Relaxed structures: Ga2PAs

One point defect at a time was put into Ga2PAs: P vacancy; Ga-on-P antisite; Cu interstitial. The perfect cell has 28 atoms. Its lattice was held, and the atoms relaxed.

A neutral Ga-on-P antisite in Ga2PAs (R3m), 28-atom cell, relaxed in PBEsol (VASP):
{"group": "R3", "cell": {"a": 10.38, "c": 19.231}, "sites": [["As", "3a", 0, 0, 0.3751], ["As", "9b", 0.048, 0.241, 0.041], ["As", "9b", 0.1415, 0.7141, 0.3764], ["Ga", "3a", 0, 0, 0.0021], ["Ga", "3a", 0, 0, 0.5021], ["Ga", "3a", 0, 0, 0.8706], ["Ga", "9b", 0.0425, 0.2366, 0.1696], ["Ga", "9b", 0.0464, 0.2351, 0.6638], ["Ga", "9b", 0.1386, 0.7168, 0.5055], ["Ga", "9b", 0.1426, 0.7126, 0.9957], ["P", "9b", 0.0442, 0.2337, 0.5413], ["P", "9b", 0.141, 0.7078, 0.8735]]}

A neutral Cu interstitial in Ga2PAs (R3m), 28-atom cell, relaxed in PBEsol (VASP):
{"group": "R3", "cell": {"a": 10.38, "c": 19.231}, "sites": [["As", "3a", 0, 0, 0.0882], ["As", "9b", 0.0467, 0.2373, 0.752], ["As", "9b", 0.1438, 0.7145, 0.0852], ["Cu", "3a", 0, 0, 0.9556], ["Ga", "3a", 0, 0, 0.2169], ["Ga", "3a", 0, 0, 0.7076], ["Ga", "9b", 0.0477, 0.2381, 0.3745], ["Ga", "9b", 0.0494, 0.2416, 0.8787], ["Ga", "9b", 0.1412, 0.7147, 0.7084], ["Ga", "9b", 0.1482, 0.7186, 0.2123], ["P", "3a", 0, 0, 0.5856], ["P", "9b", 0.0471, 0.2379, 0.2526], ["P", "9b", 0.1414, 0.716, 0.5847]]}
